Relaxed structures: InCuH2O2

Hydrostatic pressure was applied to InCuH2O2. The atoms and the lattice relaxed at each pressure.

InCuH2O2 (P-4m2), unstable to distortion according to a learned potential, relaxed in PBE+D3(BJ) (GPAW):
{"group": "P-4m2", "cell": {"a": 4.798, "c": 2.831}, "sites": [["Cu", "1c", 0.5, 0.5, 0.5], ["H", "2g", 0, 0.5, 0.0926], ["In", "1d", 0, 0, 0.5], ["O", "2g", 0, 0.5, 0.4403]]}

InCuH2O2 (P-4m2), unstable to distortion according to a learned potential, relaxed in BLYP (SIESTA):
{"group": "P-4m2", "cell": {"a": 4.966, "c": 2.896}, "sites": [["Cu", "1c", 0.5, 0.5, 0.5], ["H", "2g", 0, 0.5, 0.1095], ["In", "1d", 0, 0, 0.5], ["O", "2g", 0, 0.5, 0.4517]]}

InCuH2O2 (P-4m2), at 2 GPa, relaxed in PBE (VASP):
{"group": "P-4m2", "cell": {"a": 4.808, "c": 2.847}, "sites": [["Cu", "1c", 0.5, 0.5, 0.5], ["H", "2g", 0, 0.5, 0.0931], ["In", "1d", 0, 0, 0.5], ["O", "2g", 0, 0.5, 0.4391]]}

InCuH2O2 (P-4m2), at 2 GPa, relaxed in PBE+D3(BJ) (GPAW):
{"group": "P-4m2", "cell": {"a": 4.761, "c": 2.798}, "sites": [["Cu", "1c", 0.5, 0.5, 0.5], ["H", "2g", 0, 0.5, 0.0866], ["In", "1d", 0, 0, 0.5], ["O", "2g", 0, 0.5, 0.4385]]}

InCuH2O2 (P-4m2), at 2 GPa, relaxed in BLYP (SIESTA):
{"group": "P-4m2", "cell": {"a": 4.917, "c": 2.859}, "sites": [["Cu", "1c", 0.5, 0.5, 0.5], ["H", "2g", 0, 0.5, 0.1019], ["In", "1d", 0, 0, 0.5], ["O", "2g", 0, 0.5, 0.4484]]}

InCuH2O2 (P-4m2), at 4 GPa, relaxed in PBE (VASP):
{"group": "P-4m2", "cell": {"a": 4.772, "c": 2.813}, "sites": [["Cu", "1c", 0.5, 0.5, 0.5], ["H", "2g", 0, 0.5, 0.0872], ["In", "1d", 0, 0, 0.5], ["O", "2g", 0, 0.5, 0.4376]]}

InCuH2O2 (P-4m2), at 4 GPa, relaxed in PBE+D3(BJ) (GPAW):
{"group": "P-4m2", "cell": {"a": 4.727, "c": 2.77}, "sites": [["Cu", "1c", 0.5, 0.5, 0.5], ["H", "2g", 0, 0.5, 0.0812], ["In", "1d", 0, 0, 0.5], ["O", "2g", 0, 0.5, 0.4366]]}

InCuH2O2 (P-4m2), at 4 GPa, relaxed in BLYP (SIESTA):
{"group": "P-4m2", "cell": {"a": 4.873, "c": 2.823}, "sites": [["Cu", "1c", 0.5, 0.5, 0.5], ["H", "2g", 0, 0.5, 0.0948], ["In", "1d", 0, 0, 0.5], ["O", "2g", 0, 0.5, 0.4456]]}

InCuH2O2 (P-4m2), at 6 GPa, relaxed in PBE (VASP):
{"group": "P-4m2", "cell": {"a": 4.739, "c": 2.784}, "sites": [["Cu", "1c", 0.5, 0.5, 0.5], ["H", "2g", 0, 0.5, 0.0819], ["In", "1d", 0, 0, 0.5], ["O", "2g", 0, 0.5, 0.4359]]}

InCuH2O2 (P-4m2), at 6 GPa, relaxed in PBE+D3(BJ) (GPAW):
{"group": "P-4m2", "cell": {"a": 4.696, "c": 2.746}, "sites": [["Cu", "1c", 0.5, 0.5, 0.5], ["H", "2g", 0, 0.5, 0.0762], ["In", "1d", 0, 0, 0.5], ["O", "2g", 0, 0.5, 0.4349]]}

InCuH2O2 (P-4m2), at 6 GPa, relaxed in BLYP (SIESTA):
{"group": "P-4m2", "cell": {"a": 4.834, "c": 2.798}, "sites": [["Cu", "1c", 0.5, 0.5, 0.5], ["H", "2g", 0, 0.5, 0.0888], ["In", "1d", 0, 0, 0.5], ["O", "2g", 0, 0.5, 0.4425]]}

InCuH2O2 (P-4m2), at 8 GPa, relaxed in PBE (VASP):
{"group": "P-4m2", "cell": {"a": 4.71, "c": 2.76}, "sites": [["Cu", "1c", 0.5, 0.5, 0.5], ["H", "2g", 0, 0.5, 0.0769], ["In", "1d", 0, 0, 0.5], ["O", "2g", 0, 0.5, 0.4341]]}

InCuH2O2 (P-4m2), at 8 GPa, relaxed in PBE+D3(BJ) (GPAW):
{"group": "P-4m2", "cell": {"a": 4.669, "c": 2.724}, "sites": [["Cu", "1c", 0.5, 0.5, 0.5], ["H", "2g", 0, 0.5, 0.0717], ["In", "1d", 0, 0, 0.5], ["O", "2g", 0, 0.5, 0.4333]]}

InCuH2O2 (P-4m2), at 8 GPa, relaxed in BLYP (SIESTA):
{"group": "P-4m2", "cell": {"a": 4.801, "c": 2.773}, "sites": [["Cu", "1c", 0.5, 0.5, 0.5], ["H", "2g", 0, 0.5, 0.0836], ["In", "1d", 0, 0, 0.5], ["O", "2g", 0, 0.5, 0.4405]]}
